Relaxed structures: NiCu

Films of NiCu with (110) faces were cut to different thicknesses. Each has the bulk's composition, and bare surfaces. Indices refer to the conventional cell of the ordered crystal (P4/nmm). On the cubic axes of the simpler crystal in which Ni and Cu aren't told apart, (110) is of the type {100}. The in-plane lattice was held at the bulk's, and all atoms relaxed.

The (110) surface of NiCu (P4/nmm), 3.5 Å film, spin-polarized, relaxed in PBEsol (VASP):
8
Lattice="7.0443 0 0 0 3.505 0 0 0 14.7525" pbc="T T F"
Cu 4.413 0.876 6.509
Cu 2.631 2.629 6.509
Ni 0.852 0.876 6.588
Ni 6.192 2.629 6.588
Cu 2.631 0.876 8.244
Ni 6.192 0.876 8.164
Ni 0.852 2.629 8.164
Cu 4.413 2.629 8.244

The (110) surface of NiCu (P4/nmm), 5.3 Å film, spin-polarized, relaxed in PBEsol (VASP):
12
Lattice="7.0443 0 0 0 3.505 0 0 0 16.5051" pbc="T T F"
Cu 4.435 0.876 6.485
Cu 2.609 2.629 6.485
Ni 0.837 0.876 6.585
Ni 6.208 2.629 6.585
Cu 2.645 0.876 8.253
Ni 6.174 0.876 8.253
Ni 0.87 2.629 8.253
Cu 4.399 2.629 8.253
Ni 0.837 0.876 9.92
Ni 6.208 2.629 9.92
Cu 4.435 0.876 10.02
Cu 2.609 2.629 10.02

The (110) surface of NiCu (P4/nmm), 7.0 Å film, spin-polarized, relaxed in PBEsol (VASP):
16
Lattice="7.0443 0 0 0 3.505 0 0 0 18.2576" pbc="T T F"
Cu 4.442 0.876 6.487
Cu 2.602 2.629 6.487
Ni 0.826 0.876 6.596
Ni 6.218 2.629 6.596
Cu 2.634 0.876 8.231
Cu 4.411 2.629 8.231
Ni 6.187 0.876 8.254
Ni 0.858 2.629 8.254
Ni 0.858 0.876 10.004
Cu 4.411 0.876 10.026
Cu 2.634 2.629 10.026
Ni 6.187 2.629 10.004
Ni 6.218 0.876 11.662
Ni 0.826 2.629 11.662
Cu 2.602 0.876 11.771
Cu 4.442 2.629 11.771
